Relaxed structures from a DFT study of interstitial P in As2Se3 (C2/m)

They can include metastable forms and reference structures, such as a clean host or a free molecule. Learned potentials proposed many of the starting structures, and made any amorphous part.

A periodic cell (20 As, 1 P and 30 Se atoms, charge -3), relaxed in HSE06:
51
Lattice="-0.8078 0 9.4708 6.8407 -9.333 0.0162 6.8407 9.333 0.0162" pbc="T T T"
Se 5.152 -5.634 0.133
Se 5.144 -1.797 0.101
Se 11.9 -0.182 0.349
Se 4.982 5.564 0.251
Se 4.956 1.903 0.476
As 8.77 -3.693 0.838
As 2.349 -1.935 1.176
P 6.517 -3.638 1.317
As 9.611 3.45 1.351
As 9.759 -0.055 1.537
As 2.82 1.954 1.689
Se 7.136 7.254 2.505
Se 7.139 3.611 2.564
Se 7.092 -0.155 2.883
Se 10.473 1.783 2.938
Se 7.17 -7.263 3.087
Se 3.48 3.823 3.131
Se 10.322 -1.892 3.187
Se 3.425 0.082 3.208
Se 3.433 -3.828 3.354
Se 6.901 -3.649 3.444
As 7.997 5.504 3.934
As 7.517 1.821 4.206
As 8.354 -5.645 4.544
As 8.305 -1.655 4.462
As 1.386 0.373 4.502
As 5.189 1.925 5.071
As 4.76 -5.558 5.349
As 4.804 -1.834 5.341
As 11.58 0.023 5.311
As 5.059 5.615 5.278
Se 9.693 -3.752 6.138
Se 2.589 -1.827 6.223
Se 9.36 0.045 6.249
Se 2.265 1.845 6.203
Se 9.415 3.697 6.288
Se 6.045 3.727 6.528
Se 5.945 7.564 6.512
Se 5.787 0.083 6.596
Se 5.659 -7.514 6.699
Se 5.784 -3.714 6.678
As 10.082 1.973 8.014
As 3.067 -0.094 8.069
As 10.305 -1.946 8.246
As 3.378 -3.683 8.27
As 3.446 3.726 8.356
Se 7.904 -1.886 8.737
Se 7.905 -5.632 8.867
Se 7.876 5.603 9.1
Se 0.876 -0.118 9.184
Se 7.857 1.884 9.192

A periodic cell (20 As, 1 P and 30 Se atoms, charge +5), relaxed in DD-RSH-CAM:
51
Lattice="-0.8078 0 9.4708 6.8407 -9.333 0.0162 6.8407 9.333 0.0162" pbc="T T T"
Se 4.96 -1.868 0.107
Se 5.066 -5.512 0.208
Se 5.07 1.774 0.207
Se 5.004 5.535 0.341
Se 11.839 0.076 0.354
As 2.582 -1.864 1.247
As 9.548 -4.162 1.283
As 9.543 0.427 1.292
As 2.683 1.683 1.295
As 9.522 3.918 1.313
P 7.904 -1.875 2.172
Se 6.913 -3.765 2.65
Se 7.115 7.471 2.601
Se 7.211 -7.504 2.739
Se 6.897 -0.011 2.671
Se 7.212 3.78 2.748
Se 10.406 1.93 3.126
Se 3.563 3.673 3.109
Se 3.47 -3.696 3.178
Se 3.464 -0.034 3.18
Se 9.925 -1.872 3.258
As 1.219 -0.076 4.035
As 8.064 5.688 4.051
As 8.282 -5.814 4.22
As 8.292 2.105 4.239
As 4.825 -5.562 5.242
As 8.447 -1.866 5.178
As 4.83 1.83 5.249
As 4.733 -1.867 5.264
As 11.707 -0.051 5.49
As 4.869 5.651 5.474
Se 2.559 1.928 6.1
Se 9.388 3.677 6.102
Se 2.523 -1.865 6.228
Se 9.411 -3.774 6.3
Se 9.408 0.042 6.301
Se 5.778 -7.45 6.656
Se 5.678 -3.744 6.674
Se 5.684 0.004 6.677
Se 5.786 3.719 6.657
Se 5.667 7.468 7.001
As 3.3 -3.631 8.072
As 3.305 -0.097 8.067
As 10.248 2.082 8.204
As 3.41 3.506 8.181
As 10.256 -1.87 8.479
Se 7.885 -5.775 9.13
Se 7.881 2.039 9.139
Se 0.96 -0.037 9.163
Se 7.797 5.639 9.182
Se 7.658 -1.875 9.432

A periodic cell (20 As, 1 P and 30 Se atoms, charge +4, net moment 1 μB), relaxed in DD-RSH-CAM:
51
Lattice="-0.8078 0 9.4708 6.8407 -9.333 0.0162 6.8407 9.333 0.0162" pbc="T T T"
Se 5.087 -1.865 0.107
Se 5.02 -5.604 0.193
Se 5.021 1.872 0.194
Se 11.842 -0.017 0.331
Se 5.001 5.618 0.317
As 2.681 1.787 1.246
As 2.697 -1.864 1.348
As 9.525 3.816 1.263
As 9.554 -3.844 1.502
As 9.553 0.113 1.499
P 6.859 -1.868 1.583
Se 7.21 7.468 2.577
Se 7.2 -7.519 2.733
Se 7.198 3.786 2.733
Se 7.177 -3.713 2.959
Se 7.173 -0.025 2.956
Se 3.523 -3.722 3.16
Se 10.479 -1.867 3.246
Se 3.522 -0.009 3.162
Se 10.419 1.884 3.19
Se 3.58 3.713 3.176
As 1.285 -0.056 4.022
As 8.126 5.658 4.037
As 8.273 -5.84 4.204
As 8.271 2.107 4.2
As 8.501 -1.87 4.569
As 4.723 -1.867 5.289
As 4.763 -5.589 5.359
As 11.638 0.047 5.388
As 4.763 1.856 5.359
As 4.798 5.552 5.369
Se 9.402 -3.764 6.201
Se 2.522 -1.867 6.248
Se 9.401 0.029 6.202
Se 2.481 1.848 6.243
Se 9.321 3.752 6.256
Se 5.728 -7.425 6.72
Se 5.707 -3.74 6.681
Se 5.708 0.005 6.681
Se 5.729 3.693 6.718
Se 5.601 7.465 6.932
As 3.281 -3.82 7.987
As 3.282 0.088 7.987
As 10.345 -1.867 8.217
As 10.179 1.893 8.274
As 3.339 3.705 8.259
Se 1.027 -0.008 9.171
Se 7.869 5.61 9.188
Se 7.868 -5.591 9.285
Se 7.867 1.857 9.286
Se 7.625 -1.872 9.468

A periodic cell (20 As, 1 P and 30 Se atoms, charge +3), relaxed in DD-RSH-CAM:
51
Lattice="-0.8078 0 9.4708 6.8407 -9.333 0.0162 6.8407 9.333 0.0162" pbc="T T T"
Se 8.403 -1.869 0.105
Se 5.016 -5.562 0.178
Se 5.018 1.83 0.176
Se 11.889 0.005 0.312
Se 5.051 5.598 0.297
As 2.577 -1.865 1.253
As 2.65 1.772 1.251
As 9.491 3.83 1.268
As 9.533 -3.845 1.582
As 9.529 0.115 1.579
P 6.854 -1.869 1.741
Se 7.15 7.467 2.563
Se 7.242 -7.482 2.754
Se 7.24 3.749 2.755
Se 7.274 -3.756 2.986
Se 7.27 0.02 2.981
Se 3.51 -3.691 3.093
Se 3.511 -0.043 3.095
Se 10.514 1.939 3.188
Se 3.679 3.66 3.173
Se 10.487 -1.865 3.279
As 1.282 -0.06 3.991
As 8.121 5.661 4.006
As 8.418 -5.871 4.323
As 8.414 2.138 4.323
As 8.55 -1.87 4.656
As 4.777 -5.552 5.319
As 4.725 -1.868 5.276
As 4.779 1.817 5.317
As 4.801 5.523 5.33
As 11.641 0.075 5.351
Se 2.471 1.83 6.125
Se 9.31 3.77 6.143
Se 9.403 -3.772 6.189
Se 2.498 -1.867 6.171
Se 9.403 0.039 6.191
Se 5.716 -7.396 6.683
Se 5.662 -3.711 6.71
Se 5.662 -0.025 6.709
Se 5.718 3.665 6.678
Se 5.606 7.465 6.879
As 3.233 -3.732 8.005
As 3.23 -0.002 8
As 10.398 -1.867 8.285
As 10.169 1.894 8.321
As 3.331 3.703 8.307
Se 0.932 0.025 9.145
Se 7.773 5.576 9.161
Se 7.864 -5.58 9.306
Se 7.861 1.845 9.306
Se 4.111 -1.863 9.455

A periodic cell (20 As, 1 P and 30 Se atoms, charge +2, net moment 1 μB), relaxed in DD-RSH-CAM:
51
Lattice="-0.8078 0 9.4708 6.8407 -9.333 0.0162 6.8407 9.333 0.0162" pbc="T T T"
Se 4.992 -1.816 0.028
Se 5.023 -5.558 0.233
Se 5.01 1.831 0.224
Se 11.892 -0.018 0.291
Se 5.071 5.603 0.277
As 2.604 -1.855 1.345
As 2.69 1.817 1.282
As 9.546 3.794 1.294
P 6.712 -1.916 1.414
As 9.622 -3.826 1.504
As 9.572 0.058 1.483
Se 7.168 7.467 2.59
Se 7.198 -7.433 2.78
Se 7.197 3.71 2.76
Se 7.276 -3.815 2.948
Se 7.242 0.012 2.906
Se 3.481 -3.719 3.157
Se 3.473 -0.009 3.159
Se 3.659 3.693 3.204
Se 10.433 -1.868 3.255
Se 10.463 1.901 3.265
As 1.245 -0.003 4.031
As 8.092 5.608 4.04
As 8.336 -5.754 4.299
As 8.31 -1.891 4.333
As 8.274 2.015 4.268
As 11.591 0.125 5.348
As 4.787 -5.561 5.367
As 4.749 -1.865 5.354
As 4.8 1.834 5.376
As 4.787 5.512 5.361
Se 9.427 -3.778 6.241
Se 2.524 -1.87 6.225
Se 2.504 1.847 6.225
Se 9.414 0.049 6.267
Se 9.35 3.758 6.263
Se 5.767 -7.399 6.698
Se 5.77 3.669 6.719
Se 5.706 -3.71 6.751
Se 5.691 -0.009 6.76
Se 5.608 7.468 6.879
As 3.263 -3.84 8.008
As 3.235 0.114 7.998
As 10.382 -1.859 8.175
As 3.349 3.729 8.245
As 10.185 1.871 8.252
Se 0.971 0.031 9.196
Se 7.834 5.569 9.21
Se 7.894 -5.567 9.266
Se 7.894 1.841 9.262
Se 7.68 -1.855 9.456

A periodic cell (20 As, 1 P and 30 Se atoms, charge +1), relaxed in DD-RSH-CAM:
51
Lattice="-0.8078 0 9.4708 6.8407 -9.333 0.0162 6.8407 9.333 0.0162" pbc="T T T"
P 2.425 -0.004 0.124
Se 4.997 -5.663 0.301
Se 5.242 -1.909 0.267
Se 11.72 -0.003 0.343
Se 5.243 1.909 0.264
Se 4.998 5.661 0.3
As 9.554 -3.725 1.296
As 9.419 -0.004 1.327
As 9.553 3.721 1.297
As 2.935 -1.968 1.424
As 2.935 1.959 1.428
Se 7.311 -7.496 2.67
Se 7.307 7.492 2.669
Se 7.094 -3.817 2.813
Se 7.048 -0.003 2.788
Se 7.09 3.813 2.806
Se 10.224 -1.856 3.199
Se 10.22 1.852 3.199
Se 3.57 -3.81 3.349
Se 3.606 -0.002 3.38
Se 3.575 3.804 3.355
As 8.023 -1.905 4.132
As 1.328 -0.002 4.083
As 8.016 1.896 4.126
As 8.143 -5.616 4.157
As 8.136 5.613 4.15
As 4.576 -5.57 5.224
As 4.579 5.571 5.23
As 4.806 -1.922 5.4
As 11.521 -0.003 5.359
As 4.801 1.92 5.398
Se 9.264 -3.778 6.334
Se 9.303 0 6.296
Se 9.265 3.777 6.34
Se 2.64 -1.822 6.423
Se 2.637 1.817 6.428
Se 5.618 -7.409 6.635
Se 5.62 7.412 6.645
Se 5.725 -3.847 6.673
Se 5.723 3.842 6.674
Se 5.795 -0.002 6.805
As 3.396 -3.726 8.133
As 3.396 3.718 8.137
As 10.14 -1.878 8.154
As 3.677 -0.003 8.226
As 10.138 1.876 8.152
Se -0.064 0.015 8.369
Se 7.818 -1.913 9.218
Se 7.82 1.904 9.216
Se 7.945 -5.753 9.261
Se 7.944 5.745 9.257

A periodic cell (20 As, 1 P and 30 Se atoms, net moment 1 μB), relaxed in DD-RSH-CAM:
51
Lattice="-0.8078 0 9.4708 6.8407 -9.333 0.0162 6.8407 9.333 0.0162" pbc="T T T"
P 2.433 -0.004 0.1
Se 4.996 -5.663 0.32
Se 5.222 -1.928 0.298
Se 5.226 1.926 0.294
Se 4.998 5.661 0.318
Se 11.643 -0.005 0.42
As 9.555 -3.731 1.31
As 9.379 -0.007 1.3
As 9.554 3.725 1.309
As 2.914 -1.954 1.427
As 2.92 1.944 1.431
Se 7.287 -7.495 2.681
Se 7.28 7.493 2.68
Se 7.073 -3.816 2.796
Se 7.069 3.809 2.79
Se 6.935 -0.005 2.862
Se 10.176 -1.839 3.186
Se 10.174 1.835 3.186
Se 3.544 -3.828 3.333
Se 3.554 3.826 3.34
Se 3.583 -0.003 3.404
As 8.13 -5.606 4.142
As 7.977 -1.891 4.132
As 1.304 -0.001 4.096
As 7.972 1.88 4.128
As 8.119 5.602 4.133
As 4.607 -5.563 5.225
As 4.621 5.565 5.24
As 11.588 -0.005 5.347
As 4.855 -1.887 5.406
As 4.852 1.884 5.405
Se 9.306 -3.761 6.348
Se 9.358 0 6.266
Se 2.674 -1.832 6.41
Se 2.673 1.827 6.413
Se 9.302 3.758 6.354
Se 5.687 -7.404 6.6
Se 5.687 7.413 6.631
Se 5.746 -3.841 6.676
Se 5.924 -0.002 6.695
Se 5.747 3.835 6.682
As 3.4 -3.708 8.143
As 3.4 3.7 8.146
As 10.146 -1.894 8.16
As 3.64 -0.004 8.25
As 10.144 1.892 8.157
Se -0.139 0.036 8.434
Se 7.832 -1.946 9.168
Se 7.837 1.934 9.162
Se 7.945 5.762 9.248
Se 7.947 -5.771 9.253

A periodic cell (20 As, 1 P and 30 Se atoms, charge -1), relaxed in DD-RSH-CAM:
51
Lattice="-0.8078 0 9.4708 6.8407 -9.333 0.0162 6.8407 9.333 0.0162" pbc="T T T"
Se 5.316 5.644 0.093
Se 5.043 -5.579 0.249
Se 5.081 -1.766 0.272
Se 11.96 0.081 0.304
Se 5.02 1.971 0.374
As 2.768 -1.809 1.268
As 9.7 0.089 1.27
As 2.747 1.962 1.346
As 9.597 3.798 1.265
As 9.467 -3.617 1.355
P 7.296 -2.951 2.073
Se 7.052 3.76 2.641
Se 7.086 7.462 2.601
Se 7.135 0.234 2.694
Se 7.089 -7.71 2.894
Se 6.391 -4.645 3.11
Se 3.512 0.001 3.191
Se 10.338 1.979 3.236
Se 3.347 -3.695 3.281
Se 10.347 -1.726 3.286
Se 3.206 3.822 3.308
As 8.037 -1.693 3.914
As 7.912 5.614 3.989
As 1.283 -0.195 4.083
As 8.086 2.003 4.068
As 7.984 -6.009 4.407
As 11.578 0.066 5.294
As 4.8 5.631 5.321
As 4.89 -1.859 5.429
As 4.763 1.857 5.354
As 4.715 -5.558 5.466
Se 2.671 -1.838 6.328
Se 9.413 0.062 6.282
Se 2.567 1.814 6.31
Se 9.477 -3.645 6.356
Se 9.355 3.803 6.419
Se 5.853 7.518 6.52
Se 5.737 -7.433 6.728
Se 5.812 0.054 6.722
Se 5.763 3.726 6.659
Se 5.798 -3.723 6.801
As 3.347 0.042 8.134
As 10.181 1.898 8.077
As 3.421 -3.678 8.191
As 10.404 -1.895 8.169
As 3.462 3.885 8.211
Se 8.093 -1.796 9.13
Se 1.068 0.053 9.158
Se 7.912 1.906 9.181
Se 7.94 5.668 9.19
Se 7.927 -5.457 9.269

A periodic cell (20 As, 1 P and 30 Se atoms, charge -2, net moment 1 μB), relaxed in DD-RSH-CAM:
51
Lattice="-0.8078 0 9.4708 6.8407 -9.333 0.0162 6.8407 9.333 0.0162" pbc="T T T"
Se 5.146 -5.631 0.072
Se 5.156 -1.839 0.075
Se 11.906 0.021 0.327
Se 5.067 1.849 0.32
Se 4.951 5.605 0.52
As 2.81 -1.905 0.973
As 9.648 3.775 0.986
As 9.242 0.216 1.309
As 2.402 1.644 1.295
As 9.62 -3.736 1.617
Se 7.048 -7.717 2.531
Se 7.046 0.248 2.526
Se 7.119 3.849 2.757
Se 7.126 7.347 2.753
Se 7.107 -3.737 2.96
Se 10.299 -1.811 3.039
Se 3.467 3.68 3.024
Se 3.718 -3.743 3.278
Se 3.406 -0.029 3.328
Se 10.245 1.886 3.344
As 1.108 -0.062 4.003
As 7.947 1.924 4.018
As 8.268 -5.448 4.34
As 8.257 -2.02 4.334
As 7.91 5.597 4.266
As 4.513 -5.531 4.839
As 4.51 -1.967 4.816
As 5.485 5.606 5.221
P 9.462 -3.729 5.429
As 11.776 -0.109 5.479
As 4.959 1.984 5.477
Se 2.542 -1.838 6.154
Se 9.517 -0.167 6.248
Se 2.694 2.038 6.227
Se 9.37 3.704 6.176
Se 5.549 -3.742 6.383
Se 5.79 -7.612 6.774
Se 5.811 0.159 6.795
Se 5.844 3.85 6.828
Se 5.842 7.368 6.823
Se 8.443 -3.735 7.367
As 3.43 -3.73 7.619
As 3.725 0.12 8.157
As 10.537 1.746 8.165
As 10.004 -1.811 8.379
As 3.163 3.672 8.359
Se 1.019 -0.178 9.113
Se 7.859 2.046 9.124
Se 7.881 5.604 9.061
Se 7.729 -5.924 9.284
Se 7.729 -1.553 9.287

A periodic cell (20 As, 1 P and 30 Se atoms, charge -3), relaxed in DD-RSH-CAM:
51
Lattice="-0.8078 0 9.4708 6.8407 -9.333 0.0162 6.8407 9.333 0.0162" pbc="T T T"
Se 5.164 -5.619 0.149
Se 5.149 -1.799 0.101
Se 11.893 -0.135 0.315
Se 4.999 5.597 0.259
Se 4.978 1.87 0.424
As 8.788 -3.675 0.865
As 2.398 -1.93 1.213
P 6.52 -3.627 1.321
As 9.608 3.478 1.37
As 9.716 -0.007 1.491
As 2.805 1.947 1.656
Se 7.13 3.614 2.55
Se 7.155 7.307 2.54
Se 7.111 -0.164 2.853
Se 7.209 -7.297 3.039
Se 10.454 1.783 2.958
Se 3.53 3.812 3.118
Se 10.349 -1.879 3.213
Se 3.497 0.067 3.211
Se 3.434 -3.851 3.321
Se 6.909 -3.666 3.453
As 7.993 5.509 3.936
As 7.461 1.816 4.202
As 8.373 -5.672 4.51
As 8.321 -1.659 4.471
As 1.449 0.329 4.499
As 5.115 1.916 5.047
As 4.774 -1.843 5.324
As 11.562 0.01 5.288
As 5.028 5.624 5.26
As 4.713 -5.567 5.357
Se 9.665 -3.751 6.163
Se 2.557 -1.836 6.213
Se 2.254 1.842 6.234
Se 9.349 0.056 6.263
Se 9.373 3.685 6.312
Se 6.021 3.718 6.507
Se 5.931 7.571 6.509
Se 5.763 0.079 6.582
Se 5.635 -7.512 6.697
Se 5.758 -3.728 6.679
As 10.111 1.94 8.049
As 3.101 -0.056 8.098
As 3.373 -3.688 8.243
As 10.306 -1.927 8.226
As 3.48 3.752 8.342
Se 7.899 -1.889 8.733
Se 7.933 -5.651 8.915
Se 7.875 5.612 9.134
Se 0.906 -0.089 9.232
Se 7.848 1.84 9.223

A periodic cell (20 As and 30 Se atoms), relaxed in HSE06:
50
Lattice="-0.8078 0 9.4708 6.8407 -9.333 0.0162 6.8407 9.333 0.0162" pbc="T T T"
Se 4.97 -5.589 0.322
Se 4.985 -1.902 0.284
Se 11.876 0.038 0.275
Se 5.018 1.844 0.31
Se 5.042 5.616 0.311
As 9.593 -3.734 1.331
As 2.74 1.886 1.311
As 2.665 -1.845 1.351
As 9.479 0.013 1.387
As 9.544 3.754 1.388
Se 7.116 -7.457 2.739
Se 7.124 -3.755 2.717
Se 7.19 -0.005 2.738
Se 7.136 7.491 2.767
Se 7.143 3.75 2.886
Se 3.484 -3.717 3.186
Se 3.469 0.015 3.198
Se 10.346 1.871 3.222
Se 3.469 3.723 3.202
Se 10.29 -1.893 3.274
As 8.08 -5.594 4.072
As 8.046 -1.887 4.074
As 1.246 0.016 4.071
As 8.2 1.949 4.234
As 8.145 5.622 4.177
As 4.773 -5.602 5.389
As 4.818 -1.873 5.448
As 11.636 0 5.438
As 4.84 1.854 5.445
As 4.817 5.605 5.413
Se 9.358 3.72 6.182
Se 9.451 -3.757 6.335
Se 2.59 -1.845 6.276
Se 9.424 -0.019 6.332
Se 2.616 1.882 6.318
Se 5.796 7.47 6.744
Se 5.735 -7.437 6.755
Se 5.737 -3.763 6.778
Se 5.804 -0.014 6.782
Se 5.814 3.728 6.754
As 3.355 3.758 8.138
As 3.307 -3.705 8.25
As 10.21 -1.85 8.245
As 3.333 0.021 8.189
As 10.151 1.801 8.226
Se 7.918 -5.583 9.195
Se 7.898 -1.871 9.232
Se 1.039 0.011 9.188
Se 7.849 1.832 9.275
Se 7.842 5.605 9.267

A periodic cell (20 As and 30 Se atoms), relaxed in DD-RSH-CAM:
50
Lattice="-0.8078 0 9.4708 6.8407 -9.333 0.0162 6.8407 9.333 0.0162" pbc="T T T"
Se 4.996 -5.598 0.238
Se 4.997 -1.856 0.233
Se 4.984 1.871 0.245
Se 11.821 0 0.273
Se 4.984 5.6 0.25
As 9.505 -3.734 1.296
As 2.693 -1.845 1.267
As 9.536 -0.009 1.312
As 2.694 1.876 1.284
As 9.531 3.718 1.281
Se 7.098 -7.464 2.717
Se 7.096 -3.732 2.713
Se 7.088 0.002 2.72
Se 7.116 3.734 2.709
Se 7.119 7.471 2.71
Se 3.469 -3.735 3.214
Se 10.289 -1.866 3.176
Se 3.459 0.012 3.162
Se 10.297 1.855 3.18
Se 3.451 3.742 3.159
As 8.071 -5.605 4.065
As 8.065 -1.857 4.062
As 1.235 0.006 4.054
As 8.07 1.864 4.067
As 8.077 5.603 4.07
As 4.75 -5.596 5.336
As 4.741 -1.878 5.326
As 11.621 0.001 5.395
As 4.775 1.87 5.37
As 4.801 5.603 5.389
Se 2.535 -1.864 6.246
Se 2.544 1.87 6.233
Se 9.405 -3.728 6.254
Se 9.389 0.005 6.257
Se 9.381 3.729 6.267
Se 5.735 -7.457 6.707
Se 5.737 -3.733 6.672
Se 5.728 0 6.713
Se 5.742 3.731 6.745
Se 5.748 7.472 6.745
As 3.322 -3.737 8.137
As 3.32 -0.009 8.108
As 10.159 1.875 8.13
As 3.312 3.734 8.138
As 10.15 -1.867 8.157
Se 7.846 -5.601 9.178
Se 7.848 -1.868 9.181
Se 1.02 -0.013 9.168
Se 7.861 1.885 9.183
Se 7.861 5.602 9.183

A periodic cell (20 As, 1 P and 30 Se atoms, charge +5), relaxed in HSE06:
51
Lattice="-0.8078 0 9.4708 6.8407 -9.333 0.0162 6.8407 9.333 0.0162" pbc="T T T"
Se 4.983 -1.881 0.086
Se 5.045 1.801 0.24
Se 5.012 -5.544 0.294
Se 11.794 0.09 0.411
Se 4.974 5.525 0.353
As 2.536 -1.864 1.229
As 9.478 -4.203 1.334
As 2.683 1.65 1.306
As 9.497 3.949 1.345
As 9.376 0.457 1.38
P 7.86 -1.91 2.097
Se 6.896 -0.012 2.512
Se 7.128 7.485 2.548
Se 6.902 -3.782 2.555
Se 7.208 -7.524 2.796
Se 7.167 3.838 2.81
Se 3.471 -3.673 3.103
Se 3.474 -0.052 3.12
Se 10.325 1.943 3.115
Se 3.556 3.657 3.095
Se 9.892 -1.865 3.199
As 1.241 -0.091 4.017
As 8.086 5.719 4.04
As 8.339 -5.918 4.321
As 8.286 2.244 4.345
As 4.85 -5.616 5.247
As 8.506 -1.853 5.17
As 4.887 1.868 5.247
As 4.794 -1.878 5.299
As 11.772 -0.078 5.488
As 4.942 5.701 5.464
Se 2.577 1.912 6.024
Se 9.369 3.711 6.024
Se 2.587 -1.871 6.226
Se 9.473 -3.754 6.277
Se 9.459 0.048 6.275
Se 5.794 -7.465 6.666
Se 5.702 -3.8 6.662
Se 5.721 0.039 6.664
Se 5.816 3.75 6.653
Se 5.759 7.479 6.972
As 3.297 -3.645 8.109
As 3.317 -0.113 8.091
As 3.387 3.584 8.262
As 10.209 1.96 8.372
As 10.173 -1.863 8.534
Se 7.871 -5.757 9.122
Se 0.974 -0.026 9.13
Se 7.828 2.014 9.149
Se 7.801 5.638 9.151
Se 7.671 -1.898 9.343

A periodic cell (20 As, 1 P and 30 Se atoms, charge +5), relaxed in DD-RSH-CAM:
51
Lattice="-0.8078 0 9.4708 6.8407 -9.333 0.0162 6.8407 9.333 0.0162" pbc="T T T"
Se 4.99 -1.881 0.079
Se 5.056 1.795 0.228
Se 5.025 -5.539 0.279
Se 11.809 0.09 0.402
Se 4.982 5.529 0.357
As 2.537 -1.862 1.236
As 9.483 -4.191 1.326
As 2.678 1.659 1.308
As 9.494 3.943 1.345
As 9.394 0.448 1.374
P 7.86 -1.908 2.104
Se 6.874 -0.024 2.534
Se 6.887 -3.781 2.573
Se 7.126 7.483 2.557
Se 7.209 -7.511 2.785
Se 7.172 3.826 2.801
Se 3.477 -3.675 3.116
Se 3.475 -0.05 3.132
Se 10.35 1.943 3.12
Se 3.565 3.662 3.099
Se 9.904 -1.866 3.199
As 1.235 -0.082 4.025
As 8.081 5.712 4.047
As 8.334 -5.886 4.315
As 8.289 2.207 4.342
As 4.857 -5.6 5.24
As 8.482 -1.855 5.152
As 4.885 1.859 5.24
As 4.789 -1.881 5.289
As 11.769 -0.069 5.497
As 4.934 5.685 5.472
Se 2.572 1.908 6.036
Se 9.366 3.714 6.026
Se 2.574 -1.865 6.216
Se 9.46 -3.758 6.278
Se 9.45 0.046 6.279
Se 5.799 -7.448 6.663
Se 5.708 -3.792 6.669
Se 5.715 0.03 6.668
Se 5.821 3.731 6.656
Se 5.749 7.475 6.978
As 3.304 -3.642 8.099
As 3.322 -0.107 8.085
As 3.39 3.572 8.244
As 10.216 1.974 8.344
As 10.191 -1.865 8.52
Se 7.864 -5.763 9.123
Se 0.963 -0.03 9.138
Se 7.825 2.021 9.154
Se 7.79 5.644 9.164
Se 7.667 -1.895 9.361
